Relaxed structures: InGaO3

Films of InGaO3 with (001) faces were cut to different thicknesses. Each has the bulk's composition, and bare surfaces. Indices refer to the conventional cell of the ordered crystal (C2/m). The in-plane lattice was held at the bulk's, and all atoms relaxed.

The (001) surface of InGaO3 (C2/m), 11.9 Å film, relaxed in PBE:
20
Lattice="6.8 -0.0004 0 -0.7835 3.1693 0 0 0 24.0777" pbc="T T F"
O 4.356 2.759 6.568
O 0.498 1.805 7.25
In 2.613 2.328 7.502
Ga 5.859 3.13 7.55
O 3.129 0.774 8.771
O 5.466 3.033 9.417
Ga 2.522 0.623 10.507
O 1.251 1.991 10.653
In 5.93 1.466 10.773
O 3.938 0.974 11.702
O 5.7 3.091 12.375
In 3.708 2.598 13.305
O 1.587 2.074 13.425
Ga 1.1 0.272 13.571
O 4.172 1.032 14.66
O 0.492 0.122 15.307
Ga 3.778 0.934 16.528
In 0.224 1.737 16.575
O 2.34 2.26 16.828
O 5.281 1.306 17.51

The (001) surface of InGaO3 (C2/m), 17.9 Å film, relaxed in PBE:
30
Lattice="6.8 -0.0004 0 -0.7835 3.1693 0 0 0 30.0356" pbc="T T F"
O 4.332 2.753 6.582
O 0.463 1.796 7.259
In 2.576 2.319 7.487
Ga 5.828 3.123 7.575
O 3.084 0.762 8.754
O 5.464 3.032 9.448
Ga 2.491 0.616 10.49
O 1.248 1.99 10.686
In 5.942 1.469 10.814
O 3.912 0.967 11.673
O 5.692 3.089 12.406
In 3.647 2.583 13.227
O 1.527 2.059 13.521
Ga 1.001 0.248 13.728
O 4.367 1.08 14.538
O 0.462 0.114 15.498
Ga 3.827 0.946 16.308
O 2.518 2.304 16.515
In 0.398 1.78 16.808
O 5.152 1.274 17.629
O 0.916 0.227 18.363
In 4.903 2.894 19.222
O 2.797 2.373 19.35
Ga 2.338 0.578 19.546
O 5.381 1.33 20.587
O 1.745 0.431 21.282
Ga 5.016 1.24 22.461
In 1.468 2.045 22.548
O 3.582 2.567 22.777
O -0.287 1.611 23.454
